Relaxed structures: AlB5N6

In AlB5N6, every Al atom was replaced by Sc, In or Sb. Each began in the structure of AlB5N6, and the atoms and the lattice relaxed within its symmetry.

AlB5N6 (P-6m2), unstable to distortion according to a learned potential, relaxed in PBE+D3(BJ) (VASP):
{"group": "P-6m2", "cell": {"a": 2.643, "c": 20.212}, "sites": [["Al", "1a", 0, 0, 0], ["B", "1b", 0, 0, 0.5], ["B", "2g", 0, 0, 0.1667], ["B", "2g", 0, 0, 0.333], ["N", "1d", "1/3", "2/3", 0.5], ["N", "1e", "2/3", "1/3", 0], ["N", "2h", "1/3", "2/3", 0.1668], ["N", "2i", "2/3", "1/3", 0.333]]}

ScB5N6 (P-6m2), unstable to distortion according to a learned potential, relaxed in PBE+D3(BJ) (VASP):
{"group": "P-6m2", "cell": {"a": 2.747, "c": 18.63}, "sites": [["B", "1b", 0, 0, 0.5], ["B", "2g", 0, 0, 0.1574], ["B", "2g", 0, 0, 0.318], ["N", "1d", "1/3", "2/3", 0.5], ["N", "1e", "2/3", "1/3", 0], ["N", "2h", "1/3", "2/3", 0.1547], ["N", "2i", "2/3", "1/3", 0.3182], ["Sc", "1a", 0, 0, 0]]}

SbB5N6 (P-6m2), unstable to distortion according to a learned potential, relaxed in PBE+D3(BJ) (VASP):
{"group": "P-6m2", "cell": {"a": 2.861, "c": 18.637}, "sites": [["B", "1b", 0, 0, 0.5], ["B", "2g", 0, 0, 0.1385], ["B", "2g", 0, 0, 0.3135], ["N", "1d", "1/3", "2/3", 0.5], ["N", "1e", "2/3", "1/3", 0], ["N", "2h", "1/3", "2/3", 0.1431], ["N", "2i", "2/3", "1/3", 0.3136], ["Sb", "1a", 0, 0, 0]]}

ScB5N6 (P-6m2), held on the lattice of AlB5N6, relaxed in PBE+D3(BJ) (VASP):
{"group": "P-6m2", "cell": {"a": 2.643, "c": 20.214}, "sites": [["B", "1b", 0, 0, 0.5], ["B", "2g", 0, 0, 0.1754], ["B", "2g", 0, 0, 0.3376], ["N", "1d", "1/3", "2/3", 0.5], ["N", "1e", "2/3", "1/3", 0], ["N", "2h", "1/3", "2/3", 0.1753], ["N", "2i", "2/3", "1/3", 0.3375], ["Sc", "1a", 0, 0, 0]]}
